Computed properties of Hg4SeTe3 (R3m)

The starting structure is that of Cd4SeTe3 (R3m), with Cd replaced by Hg.

Method
The geometry is from PBE (Quantum ESPRESSO, 40 Ry cutoff) under symmetry constraints. Values from the machine-learned potential MACE-MPA-0+D3(BJ) and AM05 (VASP) follow a separate relaxation.

Computing times, on virtual CPUs of a shared server
Method | k-points | One run
PBE (Quantum ESPRESSO) | 6×6×6 | 2.5 min on 4 CPUs
AM05 (VASP) | 6×6×6 | not given
r2SCAN+D3(BJ) (VASP) | 6×6×6 | not given
HSE06 (VASP) | 3×3×3 | not given
MACE-MPA-0+D3(BJ) | n/a | under 1 s on 1 CPU
One run is the wall time to compute the 8-atom cell from scratch, at fixed geometry with those k-points, plus any analysis of its bands, orbitals and charges, which differs between methods.

Structure
data_Hg4SeTe3
_symmetry_space_group_name_H-M 'R3m'
_symmetry_Int_Tables_number 160
_cell_length_a 4.648
_cell_length_b 4.648
_cell_length_c 45.459
_cell_angle_alpha 90
_cell_angle_beta 90
_cell_angle_gamma 120
loop_
_atom_site_label
_atom_site_fract_x
_atom_site_fract_y
_atom_site_fract_z
Se1 0 0 0.0629
Te1 0 0 0.8102
Te2 0 0 0.5623
Te3 0 0 0.3144
Hg1 0 0 0.0033
Hg2 0 0 0.7466
Hg3 0 0 0.4991
Hg4 0 0 0.2513

Properties
Method | Formation energy (eV/atom) | Volume per atom (Å³) | Bulk modulus (GPa) | Highest TO phonon at Γ (cm⁻¹)
PBE | −0.150 | 35.43 | n/a | 148
MACE-MPA-0+D3(BJ) | −0.112 | 33.98 | 39 | 154
AM05 | −0.184 | 33.58 | n/a | n/a

It has no band gap in PBE. The force field Stillinger-Weber disagrees on the highest TO phonon at Γ, giving 202 cm⁻¹.

Stability
At 0 K, PBE finds no imaginary vibration at the zone centre.